Relaxed structures: ZrCl4

Superlattices of ZrCl4 and ZrBr4 were built with (001) interfaces. Each has n planes of Cl and then n of Br, and n was varied. Each stands free: its atoms and lattice relaxed, so the two kinds of layer share one in-plane lattice. The two pure crystals are given unstrained, in the same structure.

ZrBr2Cl2 (P-1), 1 + 1 superlattice, relaxed in PBE+D3(BJ) (VASP):
{"group": "P-1", "cell": {"a": 6.374, "b": 6.576, "c": 7.653, "alpha": 89.41, "beta": 89.87, "gamma": 70.73}, "sites": [["Br", "2i", 0.0014, 0.7581, 0.1127], ["Br", "2i", 0.0161, 0.2552, 0.3717], ["Cl", "2i", 0.4887, 0.7445, 0.357], ["Cl", "2i", 0.4954, 0.7809, 0.8942], ["Zr", "2i", 0.2593, 0.996, 0.1635]]}

ZrBr2Cl2 (P2), 2 + 2 superlattice, relaxed in PBE+D3(BJ) (VASP):
{"group": "P2", "cell": {"a": 6.566, "b": 7.663, "c": 12.285, "beta": 101.42}, "sites": [["Br", "2e", 0.1121, 0.1151, 0.8731], ["Br", "2e", 0.1337, 0.6294, 0.8752], ["Br", "2e", 0.369, 0.8883, 0.1289], ["Br", "2e", 0.3957, 0.3737, 0.1392], ["Cl", "2e", 0.1219, 0.3542, 0.3749], ["Cl", "2e", 0.1548, 0.8934, 0.3759], ["Cl", "2e", 0.3601, 0.6428, 0.6111], ["Cl", "2e", 0.3981, 0.1031, 0.6199], ["Zr", "1a", 0, 0.8358, 0], ["Zr", "1d", 0.5, 0.8372, 0.5], ["Zr", "2e", 0.2546, 0.1634, 0.2587]]}
